Relaxed structures: Zn4STe3

In Zn4STe3, a fraction x of the Zn atoms was replaced by Cd. Every composition used one cell of 8 atoms with 4 of these sites, and the atoms and the lattice relaxed.

Zn4STe3 (I-42m), relaxed in AM05 (VASP):
{"group": "I-42m", "cell": {"a": 5.914, "c": 11.779}, "sites": [["S", "2b", 0, 0, 0.5], ["Te", "2a", 0, 0, 0], ["Te", "4d", 0, 0.5, 0.25], ["Zn", "8i", 0.2293, 0.2293, 0.6173]]}

Zn4STe3 (I-42m), relaxed in r2SCAN+D4+SOC (our DFT code):
{"group": "I-42m", "cell": {"a": 5.913, "c": 11.78}, "sites": [["S", "2b", 0, 0, 0.5], ["Te", "2a", 0, 0, 0], ["Te", "4d", 0, 0.5, 0.25], ["Zn", "8i", 0.2291, 0.2291, 0.6172]]}

Zn4STe3 (I-42m), relaxed in HSEsol+SOC (our DFT code):
{"group": "I-42m", "cell": {"a": 5.897, "c": 11.747}, "sites": [["S", "2b", 0, 0, 0.5], ["Te", "2a", 0, 0, 0], ["Te", "4d", 0, 0.5, 0.25], ["Zn", "8i", 0.2292, 0.2292, 0.6172]]}

Zn4STe3 (I-42m), relaxed in PBEsol+D3 (SIESTA):
{"group": "I-42m", "cell": {"a": 5.891, "c": 11.755}, "sites": [["S", "2b", 0, 0, 0.5], ["Te", "2a", 0, 0, 0], ["Te", "4d", 0, 0.5, 0.25], ["Zn", "8i", 0.2273, 0.2273, 0.6163]]}

Zn3CdSTe3 (Cm), relaxed in PBEsol (our DFT code):
{"group": "Cm", "cell": {"a": 8.507, "b": 8.476, "c": 7.295, "beta": 125.16}, "sites": [["Cd", "2a", 0.3485, 0.5, 0.2357], ["S", "2a", 0.4821, 0, 0.9889], ["Te", "2a", 0.0084, 0, 0.9908], ["Te", "4b", 0.0064, 0.2623, 0.511], ["Zn", "2a", 0.3866, 0, 0.2324], ["Zn", "4b", 0.3808, 0.2291, 0.7651]]}

Zn3CdSTe3 (Cm), relaxed in HSE06 (our DFT code):
{"group": "Cm", "cell": {"a": 8.612, "b": 8.582, "c": 7.389, "beta": 125.15}, "sites": [["Cd", "2a", 0.3493, 0.5, 0.2364], ["S", "2a", 0.4829, 0, 0.9894], ["Te", "2a", 0.008, 0, 0.9913], ["Te", "4b", 0.0061, 0.2618, 0.5105], ["Zn", "2a", 0.386, 0, 0.2325], ["Zn", "4b", 0.3807, 0.2295, 0.7648]]}

Zn3CdSTe3 (Cm), relaxed in HSEsol+SOC (our DFT code):
{"group": "Cm", "cell": {"a": 8.506, "b": 8.476, "c": 7.297, "beta": 125.16}, "sites": [["Cd", "2a", 0.3486, 0.5, 0.2359], ["S", "2a", 0.4829, 0, 0.9894], ["Te", "2a", 0.008, 0, 0.9913], ["Te", "4b", 0.0062, 0.2617, 0.5105], ["Zn", "2a", 0.3864, 0, 0.2326], ["Zn", "4b", 0.3809, 0.2294, 0.765]]}

Zn3CdSTe3 (Cm), relaxed in PBEsol+D3 (SIESTA):
{"group": "Cm", "cell": {"a": 8.511, "b": 8.45, "c": 7.266, "beta": 125.06}, "sites": [["Cd", "2a", 0.3465, 0.5, 0.2352], ["S", "2a", 0.4846, 0, 0.9901], ["Te", "2a", 0.0081, 0, 0.9917], ["Te", "4b", 0.0067, 0.2618, 0.5106], ["Zn", "2a", 0.386, 0, 0.2293], ["Zn", "4b", 0.3808, 0.2277, 0.7663]]}

Zn2Cd2STe3 (C2), relaxed in PBEsol (our DFT code):
{"group": "C2", "cell": {"a": 13.469, "b": 6.13, "c": 6.122, "beta": 116.34}, "sites": [["Cd", "4c", 0.1187, 0.7292, 0.8526], ["S", "2b", 0, 0.4761, 0.5], ["Te", "2a", 0, 0.0265, 0], ["Te", "4c", 0.2498, 0.001, 0.7243], ["Zn", "4c", 0.116, 0.2685, 0.3886]]}

Zn2Cd2STe3 (C2), relaxed in AM05 (VASP):
{"group": "C2", "cell": {"a": 13.532, "b": 6.155, "c": 6.147, "beta": 116.35}, "sites": [["Cd", "4c", 0.1191, 0.7298, 0.8536], ["S", "2b", 0, 0.476, 0.5], ["Te", "2a", 0, 0.0264, 0], ["Te", "4c", 0.2498, 0.0008, 0.724], ["Zn", "4c", 0.1159, 0.2682, 0.3884]]}

Zn2Cd2STe3 (C2), relaxed in rMS-RPBEl (VASP):
{"group": "C2", "cell": {"a": 13.675, "b": 6.2, "c": 6.252, "beta": 116.59}, "sites": [["Cd", "4c", 0.12, 0.7307, 0.8568], ["S", "2b", 0, 0.4763, 0.5], ["Te", "2a", 0, 0.0268, 0], ["Te", "4c", 0.2497, 0.9998, 0.7236], ["Zn", "4c", 0.116, 0.2679, 0.3886]]}

Zn2Cd2STe3 (C2), relaxed in r2SCAN+D4+SOC (our DFT code):
{"group": "C2", "cell": {"a": 13.512, "b": 6.165, "c": 6.155, "beta": 116.31}, "sites": [["Cd", "4c", 0.1184, 0.729, 0.8519], ["S", "2b", 0, 0.4746, 0.5], ["Te", "2a", 0, 0.0272, 0], ["Te", "4c", 0.2498, 0.0018, 0.7242], ["Zn", "4c", 0.1161, 0.2683, 0.3882]]}

Zn2Cd2STe3 (C2), relaxed in HSEsol+SOC (our DFT code):
{"group": "C2", "cell": {"a": 13.47, "b": 6.124, "c": 6.117, "beta": 116.31}, "sites": [["Cd", "4c", 0.1186, 0.7293, 0.8523], ["S", "2b", 0, 0.4771, 0.5], ["Te", "2a", 0, 0.0252, 0], ["Te", "4c", 0.2498, 0.0012, 0.7256], ["Zn", "4c", 0.1161, 0.2683, 0.3883]]}

Zn2Cd2STe3 (C2), relaxed in PBEsol+D3 (SIESTA):
{"group": "C2", "cell": {"a": 13.378, "b": 6.11, "c": 6.102, "beta": 116.0}, "sites": [["Cd", "4c", 0.1188, 0.7267, 0.8516], ["S", "2b", 0, 0.4801, 0.5], ["Te", "2a", 0, 0.0248, 0], ["Te", "4c", 0.2497, 0.0022, 0.7254], ["Zn", "4c", 0.1148, 0.2687, 0.3885]]}

ZnCd3STe3 (Cm), relaxed in r2SCAN (our DFT code):
{"group": "Cm", "cell": {"a": 8.854, "b": 8.907, "c": 7.617, "beta": 124.97}, "sites": [["Cd", "2a", 0.3511, 0.5, 0.2391], ["Cd", "4b", 0.3803, 0.2317, 0.7655], ["S", "2a", 0.4936, 0, 0.0117], ["Te", "2a", 0.0184, 0, 0.0091], ["Te", "4b", 0.4947, 0.2368, 0.4882], ["Zn", "2a", 0.387, 0, 0.2325]]}

ZnCd3STe3 (Cm), relaxed in PBEsol (our DFT code):
{"group": "Cm", "cell": {"a": 8.771, "b": 8.819, "c": 7.55, "beta": 125.03}, "sites": [["Cd", "2a", 0.3513, 0.5, 0.2392], ["Cd", "4b", 0.3801, 0.2318, 0.7655], ["S", "2a", 0.494, 0, 0.0111], ["Te", "2a", 0.0181, 0, 0.0095], ["Te", "4b", 0.4945, 0.2369, 0.4885], ["Zn", "2a", 0.3873, 0, 0.2321]]}

ZnCd3STe3 (Cm), relaxed in HSE06 (our DFT code):
{"group": "Cm", "cell": {"a": 8.874, "b": 8.92, "c": 7.639, "beta": 125.01}, "sites": [["Cd", "2a", 0.3515, 0.5, 0.2396], ["Cd", "4b", 0.3802, 0.2322, 0.7652], ["S", "2a", 0.4941, 0, 0.0105], ["Te", "2a", 0.0171, 0, 0.009], ["Te", "4b", 0.495, 0.2376, 0.4891], ["Zn", "2a", 0.387, 0, 0.2323]]}

ZnCd3STe3 (Cm), relaxed in HSEsol+SOC (our DFT code):
{"group": "Cm", "cell": {"a": 8.759, "b": 8.807, "c": 7.54, "beta": 125.01}, "sites": [["Cd", "2a", 0.3511, 0.5, 0.239], ["Cd", "4b", 0.3803, 0.2319, 0.7654], ["S", "2a", 0.4942, 0, 0.0106], ["Te", "2a", 0.0172, 0, 0.0089], ["Te", "4b", 0.4949, 0.2376, 0.4891], ["Zn", "2a", 0.3871, 0, 0.2325]]}

ZnCd3STe3 (Cm), relaxed in PBEsol+D3 (SIESTA):
{"group": "Cm", "cell": {"a": 8.71, "b": 8.792, "c": 7.475, "beta": 124.76}, "sites": [["Cd", "2a", 0.1492, 0, 0.7602], ["Cd", "4b", 0.1207, 0.2694, 0.2331], ["S", "2a", 0.0037, 0.5, 0.9898], ["Te", "2a", 0.483, 0.5, 0.9925], ["Te", "4b", 0.0051, 0.2623, 0.511], ["Zn", "2a", 0.1126, 0.5, 0.7693]]}

Cd4STe3 (I-42m), relaxed in PBEsol (our DFT code):
{"group": "I-42m", "cell": {"a": 6.326, "c": 12.605}, "sites": [["Cd", "8i", 0.2316, 0.2316, 0.6177], ["S", "2b", 0, 0, 0.5], ["Te", "2a", 0, 0, 0], ["Te", "4d", 0, 0.5, 0.25]]}

Cd4STe3 (I-42m), relaxed in AM05 (VASP):
{"group": "I-42m", "cell": {"a": 6.355, "c": 12.672}, "sites": [["Cd", "8i", 0.232, 0.232, 0.6179], ["S", "2b", 0, 0, 0.5], ["Te", "2a", 0, 0, 0], ["Te", "4d", 0, 0.5, 0.25]]}

Cd4STe3 (I-42m), relaxed in rMS-RPBEl (VASP):
{"group": "I-42m", "cell": {"a": 6.432, "c": 12.818}, "sites": [["Cd", "8i", 0.233, 0.233, 0.6183], ["S", "2b", 0, 0, 0.5], ["Te", "2a", 0, 0, 0], ["Te", "4d", 0, 0.5, 0.25]]}

Cd4STe3 (I-42m), relaxed in r2SCAN+D4+SOC (our DFT code):
{"group": "I-42m", "cell": {"a": 6.363, "c": 12.68}, "sites": [["Cd", "8i", 0.2316, 0.2316, 0.6176], ["S", "2b", 0, 0, 0.5], ["Te", "2a", 0, 0, 0], ["Te", "4d", 0, 0.5, 0.25]]}

Cd4STe3 (I-42m), relaxed in HSE06 (our DFT code):
{"group": "I-42m", "cell": {"a": 6.396, "c": 12.748}, "sites": [["Cd", "8i", 0.2318, 0.2318, 0.6178], ["S", "2b", 0, 0, 0.5], ["Te", "2a", 0, 0, 0], ["Te", "4d", 0, 0.5, 0.25]]}

Cd4STe3 (I-42m), relaxed in HSEsol+SOC (our DFT code):
{"group": "I-42m", "cell": {"a": 6.313, "c": 12.581}, "sites": [["Cd", "8i", 0.2317, 0.2317, 0.6177], ["S", "2b", 0, 0, 0.5], ["Te", "2a", 0, 0, 0], ["Te", "4d", 0, 0.5, 0.25]]}

Cd4STe3 (I-42m), relaxed in PBEsol+D3 (SIESTA):
{"group": "I-42m", "cell": {"a": 6.282, "c": 12.504}, "sites": [["Cd", "8i", 0.2309, 0.2309, 0.6174], ["S", "2b", 0, 0, 0.5], ["Te", "2a", 0, 0, 0], ["Te", "4d", 0, 0.5, 0.25]]}
